Relaxed structures: WMoS4

The amount of Sb in strained WMoS4 was varied, by putting it in place of one Mo atom in cells of 54 and 24 atoms. In each cell the atoms and the lattice normal to the strained plane relaxed.

Sb substituting for Mo in WMoS4 (P-6m2), under +2.25% of biaxial strain in the (0001) plane, 11.1% Sb, spin-polarized, relaxed in PBE+D3(BJ):
{"group": "P-6m2", "cell": {"a": 9.668, "c": 11.988}, "sites": [["Mo", "1c", "1/3", "2/3", 0], ["Mo", "1e", "2/3", "1/3", 0], ["Mo", "6l", 0.0028, 0.3433, 0], ["S", "2g", 0, 0, 0.3706], ["S", "2h", "1/3", "2/3", 0.3708], ["S", "2i", "2/3", "1/3", 0.3706], ["S", "6n", 0.114, 0.557, 0.1312], ["S", "6n", 0.1203, 0.2406, 0.13], ["S", "6n", 0.4441, 0.2221, 0.1274], ["S", "12o", 0.3335, 0.0001, 0.3708], ["Sb", "1a", 0, 0, 0], ["W", "3k", 0.1111, 0.5556, 0.5], ["W", "3k", 0.1111, 0.2223, 0.5], ["W", "3k", 0.4446, 0.2223, 0.5]]}

Sb substituting for Mo in WMoS4 (P-6m2), under +2.25% of biaxial strain in the (0001) plane, 25% Sb, spin-polarized, relaxed in PBE+D3(BJ):
{"group": "P-6m2", "cell": {"a": 6.445, "c": 11.978}, "sites": [["Mo", "3j", 0.3357, 0.1679, 0], ["S", "2g", 0, 0, 0.1272], ["S", "2h", "1/3", "2/3", 0.3706], ["S", "6n", 0.3333, 0.1667, 0.3706], ["S", "6n", 0.5095, 0.019, 0.1324], ["Sb", "1c", "1/3", "2/3", 0], ["W", "1b", 0, 0, 0.5], ["W", "3k", 0.5, 0, 0.5]]}
